Relaxed structures: Bi2O2Te

Hydrostatic pressure was applied to Bi2O2Te. The atoms and the lattice relaxed at each pressure.

Bi2O2Te (R3m), at 2 GPa, relaxed in rev-vdW-DF2 (VASP):
{"group": "R3m", "cell": {"a": 3.837, "c": 24.295}, "sites": [["Bi", "3a", 0, 0, 0.3985], ["Bi", "3a", 0, 0, 0.6125], ["O", "3a", 0, 0, 0.0018], ["O", "3a", 0, 0, 0.7601], ["Te", "3a", 0, 0, 0.198]]}

Bi2O2Te (R3m), at 4 GPa, relaxed in rev-vdW-DF2 (VASP):
{"group": "R3m", "cell": {"a": 3.825, "c": 23.7}, "sites": [["Bi", "3a", 0, 0, 0.3879], ["Bi", "3a", 0, 0, 0.6005], ["O", "3a", 0, 0, 0.2386], ["O", "3a", 0, 0, 0.998], ["Te", "3a", 0, 0, 0.8041]]}

Bi2O2Te (R3m), at 6 GPa, relaxed in rev-vdW-DF2 (VASP):
{"group": "R3m", "cell": {"a": 3.815, "c": 23.229}, "sites": [["Bi", "3a", 0, 0, 0.3881], ["Bi", "3a", 0, 0, 0.5998], ["O", "3a", 0, 0, 0.2378], ["O", "3a", 0, 0, 0.9979], ["Te", "3a", 0, 0, 0.8055]]}

Bi2O2Te (R3m), at 8 GPa, relaxed in rev-vdW-DF2 (VASP):
{"group": "R3m", "cell": {"a": 3.805, "c": 22.833}, "sites": [["Bi", "3a", 0, 0, 0.4007], ["Bi", "3a", 0, 0, 0.6119], ["O", "3a", 0, 0, 0.0022], ["O", "3a", 0, 0, 0.7627], ["Te", "3a", 0, 0, 0.1933]]}
